Relaxed structures: Cs2NaNF6

Hydrostatic pressure was applied to Cs2NaNF6. The atoms and the lattice relaxed at each pressure.

Cs2NaNF6 (Fm-3m), unstable to distortion according to a learned potential, relaxed in HSE06 (our DFT code):
{"group": "Fm-3m", "cell": {"a": 8.619}, "sites": [["Cs", "8c", 0.25, 0.25, 0.25], ["F", "24e", 0, 0, 0.211], ["N", "4a", 0, 0, 0], ["Na", "4b", 0, 0, 0.5]]}

Cs2NaNF6 (Fm-3m), unstable to distortion according to a learned potential, relaxed in PBEsol (VASP):
{"group": "Fm-3m", "cell": {"a": 8.519}, "sites": [["Cs", "8c", 0.25, 0.25, 0.25], ["F", "24e", 0, 0, 0.2154], ["N", "4a", 0, 0, 0], ["Na", "4b", 0, 0, 0.5]]}

Cs2NaNF6 (Fm-3m), unstable to distortion according to a learned potential, relaxed in r2SCAN (our DFT code):
{"group": "Fm-3m", "cell": {"a": 8.56}, "sites": [["Cs", "8c", 0.25, 0.25, 0.25], ["F", "24e", 0, 0, 0.215], ["N", "4a", 0, 0, 0], ["Na", "4b", 0, 0, 0.5]]}

Cs2NaNF6 (Fm-3m), unstable to distortion according to a learned potential, relaxed in WC (Quantum ESPRESSO):
{"group": "Fm-3m", "cell": {"a": 8.536}, "sites": [["Cs", "8c", 0.25, 0.25, 0.25], ["F", "24e", 0, 0, 0.2151], ["N", "4a", 0, 0, 0], ["Na", "4b", 0, 0, 0.5]]}

Cs2NaNF6 (Fm-3m), unstable to distortion according to a learned potential, relaxed in r2SCAN+D4+SOC (our DFT code):
{"group": "Fm-3m", "cell": {"a": 8.538}, "sites": [["Cs", "8c", 0.25, 0.25, 0.25], ["F", "24e", 0, 0, 0.2154], ["N", "4a", 0, 0, 0], ["Na", "4b", 0, 0, 0.5]]}

Cs2NaNF6 (Fm-3m), unstable to distortion according to a learned potential, relaxed in rev-vdW-DF2 (CP2K):
{"group": "Fm-3m", "cell": {"a": 8.592}, "sites": [["Cs", "8c", 0.25, 0.25, 0.25], ["F", "24e", 0, 0, 0.217], ["N", "4a", 0, 0, 0], ["Na", "4b", 0, 0, 0.5]]}

Cs2NaNF6 (Fm-3m), at 3 GPa, relaxed in HSE06 (our DFT code):
{"group": "Fm-3m", "cell": {"a": 8.435}, "sites": [["Cs", "8c", 0.25, 0.25, 0.25], ["F", "24e", 0, 0, 0.2143], ["N", "4a", 0, 0, 0], ["Na", "4b", 0, 0, 0.5]]}

Cs2NaNF6 (Fm-3m), at 3 GPa, relaxed in PBEsol (VASP):
{"group": "Fm-3m", "cell": {"a": 8.353}, "sites": [["Cs", "8c", 0.25, 0.25, 0.25], ["F", "24e", 0, 0, 0.2183], ["N", "4a", 0, 0, 0], ["Na", "4b", 0, 0, 0.5]]}

Cs2NaNF6 (Fm-3m), at 3 GPa, relaxed in r2SCAN (our DFT code):
{"group": "Fm-3m", "cell": {"a": 8.395}, "sites": [["Cs", "8c", 0.25, 0.25, 0.25], ["F", "24e", 0, 0, 0.2179], ["N", "4a", 0, 0, 0], ["Na", "4b", 0, 0, 0.5]]}

Cs2NaNF6 (Fm-3m), at 3 GPa, relaxed in WC (Quantum ESPRESSO):
{"group": "Fm-3m", "cell": {"a": 8.361}, "sites": [["Cs", "8c", 0.25, 0.25, 0.25], ["F", "24e", 0, 0, 0.2181], ["N", "4a", 0, 0, 0], ["Na", "4b", 0, 0, 0.5]]}

Cs2NaNF6 (Fm-3m), at 3 GPa, relaxed in r2SCAN+D4+SOC (our DFT code):
{"group": "Fm-3m", "cell": {"a": 8.378}, "sites": [["Cs", "8c", 0.25, 0.25, 0.25], ["F", "24e", 0, 0, 0.2182], ["N", "4a", 0, 0, 0], ["Na", "4b", 0, 0, 0.5]]}

Cs2NaNF6 (Fm-3m), at 3 GPa, relaxed in rev-vdW-DF2 (CP2K):
{"group": "Fm-3m", "cell": {"a": 8.426}, "sites": [["Cs", "8c", 0.25, 0.25, 0.25], ["F", "24e", 0, 0, 0.2195], ["N", "4a", 0, 0, 0], ["Na", "4b", 0, 0, 0.5]]}

Cs2NaNF6 (Fm-3m), at 6 GPa, relaxed in HSE06 (our DFT code):
{"group": "Fm-3m", "cell": {"a": 8.298}, "sites": [["Cs", "8c", 0.25, 0.25, 0.25], ["F", "24e", 0, 0, 0.2167], ["N", "4a", 0, 0, 0], ["Na", "4b", 0, 0, 0.5]]}

Cs2NaNF6 (Fm-3m), at 6 GPa, relaxed in PBEsol (VASP):
{"group": "Fm-3m", "cell": {"a": 8.228}, "sites": [["Cs", "8c", 0.25, 0.25, 0.25], ["F", "24e", 0, 0, 0.2204], ["N", "4a", 0, 0, 0], ["Na", "4b", 0, 0, 0.5]]}

Cs2NaNF6 (Fm-3m), at 6 GPa, relaxed in r2SCAN (our DFT code):
{"group": "Fm-3m", "cell": {"a": 8.271}, "sites": [["Cs", "8c", 0.25, 0.25, 0.25], ["F", "24e", 0, 0, 0.22], ["N", "4a", 0, 0, 0], ["Na", "4b", 0, 0, 0.5]]}

Cs2NaNF6 (Fm-3m), at 6 GPa, relaxed in WC (Quantum ESPRESSO):
{"group": "Fm-3m", "cell": {"a": 8.231}, "sites": [["Cs", "8c", 0.25, 0.25, 0.25], ["F", "24e", 0, 0, 0.2203], ["N", "4a", 0, 0, 0], ["Na", "4b", 0, 0, 0.5]]}

Cs2NaNF6 (Fm-3m), at 6 GPa, relaxed in r2SCAN+D4+SOC (our DFT code):
{"group": "Fm-3m", "cell": {"a": 8.256}, "sites": [["Cs", "8c", 0.25, 0.25, 0.25], ["F", "24e", 0, 0, 0.2203], ["N", "4a", 0, 0, 0], ["Na", "4b", 0, 0, 0.5]]}

Cs2NaNF6 (Fm-3m), at 6 GPa, relaxed in rev-vdW-DF2 (CP2K):
{"group": "Fm-3m", "cell": {"a": 8.297}, "sites": [["Cs", "8c", 0.25, 0.25, 0.25], ["F", "24e", 0, 0, 0.2216], ["N", "4a", 0, 0, 0], ["Na", "4b", 0, 0, 0.5]]}

Cs2NaNF6 (Fm-3m), at 9 GPa, relaxed in HSE06 (our DFT code):
{"group": "Fm-3m", "cell": {"a": 8.19}, "sites": [["Cs", "8c", 0.25, 0.25, 0.25], ["F", "24e", 0, 0, 0.2186], ["N", "4a", 0, 0, 0], ["Na", "4b", 0, 0, 0.5]]}

Cs2NaNF6 (Fm-3m), at 9 GPa, relaxed in PBEsol (VASP):
{"group": "Fm-3m", "cell": {"a": 8.126}, "sites": [["Cs", "8c", 0.25, 0.25, 0.25], ["F", "24e", 0, 0, 0.222], ["N", "4a", 0, 0, 0], ["Na", "4b", 0, 0, 0.5]]}

Cs2NaNF6 (Fm-3m), at 9 GPa, relaxed in r2SCAN (our DFT code):
{"group": "Fm-3m", "cell": {"a": 8.17}, "sites": [["Cs", "8c", 0.25, 0.25, 0.25], ["F", "24e", 0, 0, 0.2216], ["N", "4a", 0, 0, 0], ["Na", "4b", 0, 0, 0.5]]}

Cs2NaNF6 (Fm-3m), at 9 GPa, relaxed in WC (Quantum ESPRESSO):
{"group": "Fm-3m", "cell": {"a": 8.126}, "sites": [["Cs", "8c", 0.25, 0.25, 0.25], ["F", "24e", 0, 0, 0.222], ["N", "4a", 0, 0, 0], ["Na", "4b", 0, 0, 0.5]]}

Cs2NaNF6 (Fm-3m), at 9 GPa, relaxed in r2SCAN+D4+SOC (our DFT code):
{"group": "Fm-3m", "cell": {"a": 8.156}, "sites": [["Cs", "8c", 0.25, 0.25, 0.25], ["F", "24e", 0, 0, 0.2219], ["N", "4a", 0, 0, 0], ["Na", "4b", 0, 0, 0.5]]}

Cs2NaNF6 (Fm-3m), at 9 GPa, relaxed in rev-vdW-DF2 (CP2K):
{"group": "Fm-3m", "cell": {"a": 8.195}, "sites": [["Cs", "8c", 0.25, 0.25, 0.25], ["F", "24e", 0, 0, 0.2231], ["N", "4a", 0, 0, 0], ["Na", "4b", 0, 0, 0.5]]}
